Computed properties of KTlInNbTe4 (I222)

This crystal was modelled from CsTl2NbTe4 (I-42m) by replacing 50% of the Tl by In in an ordered pattern, then replacing Cs by K.

How was it computed?
We optimised the atoms and lattice with plane-wave r2SCAN in our DFT code, keeping the symmetry. We then ran the hybrid HSE06 (VASP) on the result. For comparison we relaxed it with PBEsol (our DFT code) and the machine-learned potential PET-OMat-S.

Computing times, on virtual CPUs of a shared AMD EPYC server
Method | k-points | One run
r2SCAN (our DFT code) | 5×5×5 | 84 s on 1 CPU
PBEsol (our DFT code) | 5×5×5 | 46 s on 1 CPU
LAK (VASP) | 5×5×5 | not given
TASK (VASP) | 5×5×5 | not given
PBE0 (VASP) | 3×3×3 | not given
HSE06 (VASP) | 3×3×3 | not given
PET-OMat-S | n/a | under 1 s on 1 CPU
One run is the wall time to compute the 8-atom cell from scratch, at fixed geometry with those k-points, plus any analysis of its bands, orbitals and charges, which differs between methods.

Spin-orbit coupling is left out of the properties listed below, though the crystal holds Te and Tl.

Where are the atoms?
Orthorhombic, I222 (No. 23), with a = 8.188 Å, b = 8.371 Å, c = 8.621 Å
Nb 2c (0, 0, 1/2)
Te 8k (0.200, 0.179, 0.337)
K 2a (0, 0, 0)
In 2d (0, 1/2, 0)
Tl 2b (1/2, 0, 0)

What does the calculation predict?
Property | Method and value
Band gap (eV) | r2SCAN gives 1.14, HSE06 gives 1.52, PBEsol gives 0.78
Formation energy (eV/atom) | r2SCAN gives −0.576, PBEsol gives −0.383, PET-OMat-S gives −0.465
Volume per atom (Å³) | r2SCAN gives 36.93, PBEsol gives 34.45, PET-OMat-S gives 37.90
Bulk modulus (GPa) | PBEsol gives 18
Harmonic-mean electron mass (m_e) | r2SCAN gives 0.884, PBEsol gives 0.768
Harmonic-mean hole mass (m_e) | PBEsol gives 0.41
Shear modulus (GPa) | PBEsol gives 5
Debye temperature from elasticity (K) | PBEsol gives 98

In r2SCAN the gap is indirect; the valence edge is mainly Te p and In s. PBE0 typically makes a semiconductor's gap 0.5 eV too wide. The hybrid PBE0 in the program VASP disagrees on the band gap, giving 2.18 eV.

What is known of its stability?
At 0 K, r2SCAN finds a vibration that is very soft or unstable.